KBiW2O8 (I-4)

This crystal was derived from AgBiW2O8 (I-4) by replacing Ag by K.

We optimised the atoms and lattice with plane-wave r2SCAN in our DFT code, keeping the symmetry. We then ran the hybrid HSE06 (our DFT code) and the hybrid DD-r2SCANH+SOC (our DFT code) on the result. For comparison we relaxed it with PBEsol (our DFT code).

Computing times, on virtual CPUs of a shared AMD EPYC server
Method | k-points | One run
r2SCAN (our DFT code) | 6×6×6 | 70 s on 1 CPU
PBEsol (our DFT code) | 6×6×6 | 41 s on 1 CPU
SCAN (VASP) | 6×6×6 | not given
TASK (VASP) | 6×6×6 | not given
HSE06 (our DFT code) | 4×4×4 | 81 s on 2 CPUs
DD-r2SCANH+SOC (our DFT code) | 4×4×4 | 2.9 min on 8 CPUs
One run is the wall time to compute the 12-atom cell from scratch, at fixed geometry with those k-points, plus any analysis of its bands, orbitals and charges, which differs between methods. One run of DD-r2SCANH+SOC (our DFT code) leaves out the run for its permittivity.

DD-r2SCANH is a dielectric-dependent global hybrid on r2SCAN, whose share of exact exchange is 1/ε∞. By the cell's electronic permittivity in r2SCAN, 1/ε∞ is 23.0%.

{"space_group": "I-4 (No. 82)", "abc_angstrom": [5.391, 5.391, 11.756], "angles": [90, 90, 90], "sites": [["O", "8g", 0.3689, 0.2624, 0.0877], ["O", "8g", 0.2317, 0.338, 0.3292], ["K", "2a", 0, 0, 0], ["W", "2b", 0, 0, 0.5], ["W", "2c", 0, 0.5, 0.25], ["Bi", "2d", 0.5, 0, 0.25]]}

K has 8 O at 2.62 to 2.65 Å; Bi has 8 O at 2.48 to 2.51 Å; W has 4 O at 1.79 Å.

Property | Method and value
Band gap (eV) | r2SCAN gives 3.55, HSE06 gives 4.32, PBEsol gives 3.08, DD-r2SCANH+SOC gives 4.55
Formation energy (eV/atom) | r2SCAN gives −2.153, PBEsol gives −2.033
Volume per atom (Å³) | r2SCAN gives 14.24, PBEsol gives 14.07
Bulk modulus (GPa) | PBEsol gives 75
Harmonic-mean electron mass (m_e) | r2SCAN gives 0.983, PBEsol gives 0.956
Harmonic-mean hole mass (m_e) | r2SCAN gives 2.07, PBEsol gives 2.19

In r2SCAN the gap is indirect; the valence edge is mainly O p; the conduction edge is mainly W d and Bi p.

A sample of this composition has been made, with a cell that fits C2/c (Wessels et al., 2026).

At 0 K, r2SCAN finds it unstable, with imaginary vibration at the zone centre (down to 29i cm⁻¹).